Relaxed structures: WO3

In WO3, one O atom in 24 (site 1 of 3) was replaced by N or S. All runs used one cell of 32 atoms, in which the atoms and the lattice relaxed.

WO3 (Pbcm), relaxed in r2SCAN+rVV10:
{"group": "Pbcm", "cell": {"a": 3.893, "b": 7.651, "c": 7.442}, "sites": [["O", "4a", 0, 0, 0], ["O", "4d", 0.0074, 0.7396, 0.25], ["O", "4d", 0.4887, 0.013, 0.75], ["W", "4d", 0.0607, 0.5295, 0.75]]}

N substituting for O (site 1 of 3) in WO3 (Pbcm), 1 in 24, spin-polarized, relaxed in HSE06:
32
Lattice="-7.7782 -0.0089 0.0013 3.888 0.0068 7.4603 -3.8802 7.6816 0.003" pbc="T T T"
O -3.889 -0.004 0.001
O 0 0 0
O -3.896 3.846 0.057
O -7.76 1.984 1.806
W -8.01 4.087 1.829
O -7.824 5.84 1.795
O -5.82 0.094 1.872
O -1.927 0.107 1.864
W -3.674 0.23 1.866
W 0.214 0.248 1.861
O -3.886 1.983 1.89
O -5.899 3.948 1.911
O -1.973 3.936 1.91
W -4.145 4.082 1.885
O -3.939 5.831 1.894
O -0.007 0.048 3.735
O -3.885 3.84 3.732
N 0.004 3.844 3.732
O -7.763 7.631 3.73
O -3.832 1.849 5.571
W -3.625 3.598 5.579
W 0.24 3.593 5.636
O -5.798 3.744 5.555
O -1.872 3.731 5.553
O -3.884 5.696 5.575
W -7.985 7.432 5.603
W -4.096 7.45 5.599
O -5.843 7.573 5.601
O -1.951 7.586 5.593
O 0.054 1.839 5.669
O -0.011 5.695 5.659
O -3.874 3.834 7.407

N substituting for O (site 1 of 3) in WO3 (Pbcm), 1 in 24, spin-polarized, relaxed in PBEsol:
32
Lattice="-7.7522 -0.0115 -0.0019 3.878 0.008 7.5093 -3.8646 7.6672 0.0013" pbc="T T T"
O -3.876 -0.006 -0.001
O 0 0 0
O -3.882 3.838 0.051
O -7.746 1.981 1.824
O -7.781 5.826 1.821
O -5.787 0.077 1.879
O -1.907 0.09 1.875
W -3.679 0.203 1.877
W 0.196 0.218 1.874
O -3.88 1.981 1.9
O -5.885 3.923 1.914
O -1.984 3.911 1.913
W -7.962 4.045 1.862
W -4.102 4.048 1.886
O -3.911 5.825 1.904
O -0.004 0.043 3.758
O -3.869 3.832 3.754
N 0.007 3.838 3.755
O -7.735 7.621 3.751
O -3.828 1.838 5.605
W -3.637 3.616 5.622
W 0.223 3.618 5.646
O -1.854 3.741 5.594
O -5.755 3.753 5.596
O -3.859 5.683 5.609
W -7.935 7.445 5.635
W -4.06 7.46 5.632
O -5.831 7.574 5.633
O -1.952 7.586 5.63
O 0.042 1.838 5.687
O 0.007 5.683 5.685
O -3.857 3.826 7.458

N substituting for O (site 1 of 3) in WO3 (Pbcm), 1 in 24, spin-polarized, relaxed in r2SCAN:
32
Lattice="-7.7834 -0.009 -0.0005 3.8923 0.0077 7.4888 -3.8827 7.6885 0.003" pbc="T T T"
O -3.892 -0.004 0
O 0 0 0
O -3.899 3.848 0.056
O -7.768 1.99 1.809
W -8.014 4.081 1.841
O -7.827 5.847 1.8
O -5.815 0.088 1.877
O -1.92 0.101 1.871
W -3.679 0.222 1.872
W 0.212 0.241 1.868
O -3.892 1.988 1.899
O -5.91 3.946 1.919
O -1.985 3.932 1.917
W -4.143 4.08 1.89
O -3.938 5.841 1.902
O -0.005 0.055 3.748
O -3.887 3.844 3.746
N 0.005 3.848 3.746
O -7.768 7.632 3.743
O -3.836 1.846 5.59
W -3.631 3.608 5.602
O -1.863 3.741 5.573
O -5.789 3.755 5.574
O -3.882 5.699 5.593
W -7.986 7.446 5.623
W -4.095 7.465 5.62
O -5.853 7.586 5.621
O -1.958 7.599 5.614
O 0.053 1.84 5.691
W 0.24 3.606 5.651
O -0.006 5.697 5.683
O -3.875 3.839 7.436

N substituting for O (site 1 of 3) in WO3 (Pbcm), 1 in 24, spin-polarized, relaxed in r2SCAN+rVV10:
32
Lattice="-7.7611 -0.0083 0.0009 3.8797 0.0057 7.48 -3.8722 7.6688 0.002" pbc="T T T"
O -3.881 -0.004 0
O 0 0 0
O -3.887 3.84 0.057
O -7.75 1.991 1.805
W -7.992 4.07 1.84
O -7.8 5.835 1.795
O -5.794 0.087 1.877
O -1.911 0.104 1.869
W -3.669 0.222 1.871
W 0.21 0.24 1.866
O -3.884 1.988 1.898
O -5.9 3.934 1.917
O -1.986 3.925 1.916
W -4.132 4.069 1.888
O -3.931 5.832 1.902
O -0.008 0.058 3.745
O -3.877 3.833 3.741
N 0.004 3.837 3.741
O -7.746 7.609 3.738
O -3.823 1.834 5.581
W -3.621 3.597 5.595
W 0.239 3.597 5.643
O -5.767 3.741 5.567
O -1.853 3.732 5.566
O -3.869 5.678 5.585
W -7.963 7.426 5.617
W -4.084 7.444 5.612
O -5.843 7.562 5.614
O -1.959 7.579 5.606
O 0.046 1.831 5.688
O -0.004 5.675 5.678
O -3.867 3.826 7.426

S substituting for O (site 1 of 3) in WO3 (Pbcm), 1 in 24, relaxed in HSE06:
32
Lattice="-7.7361 -0.0197 0.0037 3.864 -0.0088 7.617 -3.8483 7.6199 -0.0164" pbc="T T T"
O -7.637 3.917 0
O -7.719 7.4 0.032
O -3.761 3.912 0.07
O -7.767 1.838 1.57
W 0.178 0.12 1.736
W -3.678 0.114 1.79
O -3.821 1.887 1.793
O -5.756 3.85 1.756
W -7.92 3.958 1.815
O -5.803 0.008 1.918
O -5.771 7.573 1.905
O -1.922 3.812 1.976
W -4.035 3.942 1.982
O -7.773 5.693 2.104
O -3.843 5.7 2.105
O -3.908 0.093 3.829
O -0.041 0.19 3.831
S -7.184 3.076 3.837
O -3.97 3.62 3.842
W -4.083 0.119 5.612
W -0.227 0.111 5.614
O -3.827 5.686 5.572
O -0.065 5.674 5.559
O 1.9 0.004 5.731
O -1.934 3.774 5.721
W -4.036 3.928 5.719
O -5.832 7.538 5.696
O -3.891 1.872 5.873
O -5.76 3.855 5.924
W -0.193 3.947 5.881
O -0.082 1.819 6.046
O 0.034 7.356 7.581

S substituting for O (site 1 of 3) in WO3 (Pbcm), 1 in 24, relaxed in PBEsol:
32
Lattice="-7.6937 -0.0239 0.004 3.8426 -0.0009 7.637 -3.823 7.602 -0.0105" pbc="T T T"
O -7.611 3.96 0.01
O -7.674 7.356 0.025
O -3.758 3.957 0.068
O -7.73 1.846 1.556
W 0.15 0.108 1.749
W -3.687 0.097 1.795
O -3.806 1.894 1.755
O -5.743 3.831 1.765
W -7.854 3.934 1.839
O -5.758 0.003 1.926
O -5.725 7.551 1.92
O -1.925 3.795 2.012
W -3.994 3.918 1.996
O -3.815 5.698 2.149
O -7.724 5.689 2.158
O -3.881 0.152 3.833
O -0.035 0.241 3.832
S -7.103 3.027 3.85
O -3.979 3.578 3.856
O -7.75 5.653 5.53
O -3.81 5.681 5.546
W -4.032 0.103 5.632
W -0.195 0.104 5.635
O 1.878 0.001 5.747
O -1.933 3.763 5.716
W -3.994 3.9 5.74
O -5.804 7.521 5.721
O -3.863 1.879 5.934
O -5.749 3.83 5.944
W -0.164 3.932 5.888
O -0.073 1.835 6.079
O 0.03 7.327 7.604

S substituting for O (site 1 of 3) in WO3 (Pbcm), 1 in 24, relaxed in r2SCAN:
32
Lattice="-7.7403 -0.0248 0.0042 3.8657 -0.0052 7.6097 -3.8453 7.598 -0.015" pbc="T T T"
O -7.641 3.985 0.008
O -7.719 7.307 0.025
O -3.76 3.979 0.066
O -7.775 1.833 1.517
W 0.173 0.111 1.733
O -3.822 1.882 1.715
O -5.76 3.842 1.745
W -3.685 0.099 1.781
W -7.913 3.941 1.832
O -5.8 0.008 1.916
O -5.764 7.541 1.904
O -1.924 3.789 1.995
W -4.026 3.923 1.987
O -7.779 5.68 2.178
O -3.833 5.687 2.17
O -3.909 0.173 3.822
O -0.051 0.237 3.823
S -7.157 3.025 3.835
O -3.986 3.54 3.839
O -7.807 5.641 5.486
O -3.819 5.668 5.496
W -4.084 0.113 5.612
W -0.228 0.105 5.615
O 1.891 0.01 5.725
O -1.935 3.754 5.703
W -4.029 3.905 5.716
O -5.84 7.506 5.697
O -3.887 1.868 5.946
O -5.766 3.844 5.928
W -0.182 3.936 5.863
O -0.084 1.818 6.091
O 0.032 7.278 7.575

S substituting for O (site 1 of 3) in WO3 (Pbcm), 1 in 24, relaxed in r2SCAN+rVV10:
32
Lattice="-7.7203 -0.029 0.0036 3.8563 -0.0022 7.5568 -3.831 7.5463 -0.0145" pbc="T T T"
O -7.617 4.018 0.013
O -7.696 7.197 0.018
O -3.743 4.012 0.059
O -7.751 1.82 1.468
O -3.806 1.87 1.638
W 0.175 0.105 1.725
O -5.745 3.818 1.724
W -3.673 0.089 1.767
W -7.888 3.911 1.832
O -5.777 0.006 1.903
O -5.739 7.482 1.89
O -1.918 3.753 1.996
W -4.012 3.891 1.973
O -7.756 5.644 2.223
O -3.811 5.649 2.209
O -3.897 0.236 3.792
O -0.059 0.27 3.792
S -7.105 2.971 3.808
O -3.981 3.452 3.811
O -7.792 5.606 5.385
O -3.799 5.629 5.398
W -4.08 0.11 5.58
W -0.234 0.1 5.586
O 1.874 0.016 5.685
O -1.931 3.718 5.651
W -4.014 3.873 5.674
O -5.831 7.447 5.662
W -0.177 3.911 5.809
O -5.753 3.822 5.891
O -3.876 1.857 5.969
O -0.089 1.81 6.086
O 0.031 7.181 7.524
